Crystal record: Na4ZrSnSe6 (P1)

This crystal was built from K2SnSe3 (P-1) by replacing K by Na, then replacing 50% of the Sn by Zr in an ordered pattern.

Method
The geometry is from PBEsol (VASP, 450 eV cutoff). Single-point runs followed with the hybrid HSE06@PBE (GPAW). Values from the machine-learned potential MACE-MPA-0 follow a separate relaxation.

Computing times, on virtual CPUs of a shared server
Method | k-points | One run
PBEsol (VASP) | 5×4×3 | not given
r2SCAN (GPAW) | 5×4×3 | 5.8 min on 8 CPUs
HSE06@PBE (GPAW) | 3×3×2 | 3 min on 4 CPUs
MACE-MPA-0 | n/a | under 1 s on 1 CPU
One run is the wall time to compute the 12-atom cell from scratch, at fixed geometry with those k-points, plus any analysis of its bands, orbitals and charges, which differs between methods.

The cell's proportions changed by 25% as it relaxed.

Structure
data_Na4ZrSnSe6
_symmetry_space_group_name_H-M 'P1'
_symmetry_Int_Tables_number 1
_cell_length_a 5.883
_cell_length_b 6.901
_cell_length_c 8.515
_cell_angle_alpha 109.03
_cell_angle_beta 90.7
_cell_angle_gamma 114.31
loop_
_atom_site_label
_atom_site_fract_x
_atom_site_fract_y
_atom_site_fract_z
Na1 0.8333 0.1716 0.9318
Na2 0.1586 0.8162 0.0763
Na3 0.5027 0.5083 0.7576
Na4 0.5009 0.4788 0.241
Se1 0.0004 0.5075 0.7021
Se2 0.32 0.135 0.4261
Se3 0.3159 0.1332 0.8919
Se4 0.0167 0.5094 0.2903
Se5 0.671 0.8484 0.1146
Se6 0.6776 0.8651 0.5725
Zr1 0.1094 0.8554 0.5933
Sn1 0.8937 0.171 0.4025

Properties
Property | Method and value
Band gap (eV) | PBEsol gives 0.64, HSE06@PBE gives 1.34
Formation energy (eV/atom) | PBEsol gives −0.981, MACE-MPA-0 gives −1.002
Volume per atom (Å³) | PBEsol gives 24.45, MACE-MPA-0 gives 26.16
Bulk modulus (GPa) | MACE-MPA-0 gives 21
Harmonic-mean electron mass (m_e) | PBEsol gives 0.319

In PBEsol the gap is indirect; the valence edge is mainly Se p.

Stability
At 0 K, MACE-MPA-0 finds no imaginary vibration in a supercell of 24 atoms.